Crystal record: TbHoCoGe2 (C2/m)

The starting structure is that of Ho2OsGe2 (C2/m), with the Ho on one of its sites replaced by Tb, and Os replaced by Co.

Method
VASP relaxed the atoms and the lattice in PBE, with PBE PAW potentials (Co, Ge_d, Tb_3, Ho_3), a 520 eV cutoff, Gaussian smearing of 0.1 eV and 7×7×3 k-points along the computed cell's own vectors. The spins are collinear and spin–orbit coupling is left out, so no moment has an orbital part. An atom's moment is the part within a sphere round it, so the atoms' moments needn't add up to the cell's.

Computing times, on virtual CPUs of a shared server
Method | k-points | Work | Runs | Total CPU time
PBE (VASP) | 7×7×3 | 1 cell of 10 atoms, relaxed | 8 | 9.5 h
A total includes any relaxation, mostly from another method's geometry, and further runs for band edges, spin states, other properties or references, whose cells and meshes can differ.

The 4f electrons of Tb are frozen in the core, as in Tb³⁺, so no computed moment includes theirs. By Hund's rules the free ion has 9 μB, from spin and orbit together, and a crystal's field can lower that. The 4f electrons of Ho are frozen in the core, as in Ho³⁺, so no computed moment includes theirs. By Hund's rules the free ion has 10 μB, from spin and orbit together, and a crystal's field can lower that. The PBE formation energy is against the pure elements, each relaxed by the same method, and has no fitted corrections. In a test on known compounds, such values lay typically 0.05 eV per atom from measured enthalpies, and over 0.18 in one case of ten. It doesn't show whether the crystal is stable against other compounds.

Results
Net spin moment of the 10-atom cell, without the 4f electrons of Tb and Ho: PBE gives 0.00 μB
Formation energy: PBE gives −0.747 eV/atom
Volume: PBE gives 19.82 Å³ per atom

In PBE the state given has no atom with a moment of 0.1 μB or more, and no gap or one of under 0.1 eV. Its spins started with sizes of 2.5 μB on Co. The crystal was first relaxed from a start with parallel spins, and two other patterns of signs were then tried at that geometry. Both ended with much the same moments as the first. An order that wasn't tried may lie lower. The relaxation kept the symmetry of the atoms and their starting spins. Any distortions of under 0.02 Å were then averaged out.

Structure
The crystal is monoclinic, C2/m (No. 12), with a = 10.464 Å, b = 4.187 Å, c = 10.209 Å, β = 117.6°. These and the sites are of the conventional cell, and the computed one has 10 atoms.

Element | Site | Position | Spin moment in PBE, without the 4f electrons of Tb and Ho (μB)
Co | 4i | 0.2756, 0, 0.6572 | 0.00
Ge | 4i | 0.4853, 0, 0.1212 | 0.00
Ge | 4i | 0.3406, 0, 0.4387 | 0.00
Tb | 4i | 0.0048, 0, 0.3322 | 0.00
Ho | 4i | 0.1882, 0, 0.1158 | 0.00